Computed properties of Ga5Al2NAs6 (R3m)

This crystal was derived from Ga5Al2PAs6 (R3m; itself made from GaAs by substitution) by replacing P by N.

Structure relaxed by r2SCAN in our DFT code. Relaxed separately: PBEsol (our DFT code) and the machine-learned potential PET-OMAD-S+D3(BJ).

Computing times, on virtual CPUs of a shared AMD EPYC server
Method | k-points | One run
r2SCAN (our DFT code) | 7×7×7 | 4.1 min on 1 CPU
PBEsol (our DFT code) | 7×7×7 | 2.2 min on 1 CPU
TM (VASP) | 7×7×7 | not given
HSE06 (VASP) | 4×4×4 | not given
PET-OMAD-S+D3(BJ) | n/a | under 1 s on 1 CPU
One run is the wall time to compute the 14-atom cell from scratch, at fixed geometry with those k-points, plus any analysis of its bands, orbitals and charges, which differs between methods.

A machine-learned potential finds that this structure, once disturbed, distorts and gains at least 32 meV per atom. The hardness isn't simulated, but is estimated as 0.151 times the shear modulus, by Teter's empirical rule. In tests on known covalent crystals, that was typically within 20% of the measured hardness, and at times 50% off. It leaves out the hardening of real samples by alloying, dopants and other defects.

Method | Formation energy (eV/atom) | Volume per atom (Å³) | Bulk modulus (GPa) | Vickers hardness estimate (GPa)
r2SCAN | −0.371 | 21.15 | n/a | n/a
PBEsol | −0.235 | 21.08 | 74 | 4.6
PET-OMAD-S+D3(BJ) | −0.204 | 20.46 | 77 | 5.0

It has no band gap in r2SCAN.

At 0 K, r2SCAN finds no imaginary vibration at the zone centre, though PET-OMAD-S+D3(BJ) finds it unstable, with imaginary vibration in a supercell of 56 atoms (down to 61i cm⁻¹).

The crystal is trigonal (R3m). Its primitive cell in POSCAR format:
Ga5Al2NAs6
1.0
1.9575 3.3906 0
-1.9575 3.3906 0
0 -2.2604 22.3065
Al N Ga As
2 1 5 6
Direct
0.5733 0.5733 0.72
0.4249 0.4249 0.2747
0.6792 0.6792 0.0376
0.0052 0.0052 0.0157
0.2894 0.2894 0.8682
0.857 0.857 0.5711
0.141 0.141 0.423
0.7082 0.7082 0.1247
0.9687 0.9687 0.9061
0.2528 0.2528 0.7584
0.5367 0.5367 0.61
0.8206 0.8206 0.4617
0.1045 0.1045 0.3135
0.3884 0.3884 0.1652